Monoclinic Y5TaNbO12 from first principles

This crystal was built from Y5Nb2O12 (C2/m) by replacing 50% of the Nb by Ta in an ordered pattern.

The geometry is from r2SCAN (VASP, 520 eV cutoff) under symmetry constraints. Values from the machine-learned potential MACE-MPA-0 follow a separate relaxation.

Computing times, on virtual CPUs of a shared AMD EPYC server
Method | k-points | One run
r2SCAN (VASP) | 7×7×5 | not given
MACE-MPA-0 | n/a | under 1 s on 1 CPU
PBEsol+DMFT (w2dynamics) | 6×6×6 | 23 min on 8 CPUs
One run is the wall time to compute the 19-atom cell from scratch, at fixed geometry with those k-points, plus any analysis of its bands, orbitals and charges, which differs between methods. DMFT's k-points and times are for primitive cells, which can have fewer atoms, and one run covers its bands and all the iterations of its loop.

The density of states is a broadened average over interpolated bands, and can be 20% or more from the value at the Fermi level itself.

Monoclinic, C2 (No. 5), with a = 12.363 Å, b = 5.868 Å, c = 7.372 Å, β = 107.5°
O 4c (0.0006, 0.004, 0.306), 4c (0.0009, 0.497, 0.305), 4c (0.1545, 0.250, 0.074), 4c (0.1538, 0.750, 0.074), 4c (0.1655, 0.266, 0.585), 4c (0.3353, 0.234, 0.416)
Y 2a (0, 0, 0), 4c (0.3016, 0.000, 0.137), 4c (0.1914, 0.500, 0.325)
Ta 2b (0, 0.242, 1/2)
Nb 2b (0, 0.758, 1/2)

Method | Formation energy (eV/atom) | Volume per atom (Å³) | Bulk modulus (GPa) | Density of states within 0.4 eV of E_F (states/eV per atom)
r2SCAN | −3.665 | 13.42 | n/a | 0.08
MACE-MPA-0 | −3.457 | 13.73 | 145 | n/a

It has no band gap in r2SCAN, and the states at the Fermi level are mainly Nb d and Ta d. Dynamical mean-field theory (PBEsol+DMFT in w2dynamics; U = 3.1 eV and J = 0.48 eV on Nb d; a static U of 8 eV on O p) describes the paramagnet at 600 K. Such results depend on U and J, and some true Mott insulators stay metals. The paramagnet is a Fermi liquid. It has a mass enhancement of 1.2 and no large unscreened d moment.

At 0 K, MACE-MPA-0 finds it unstable, with imaginary vibration in a supercell of 76 atoms (down to 152i cm⁻¹).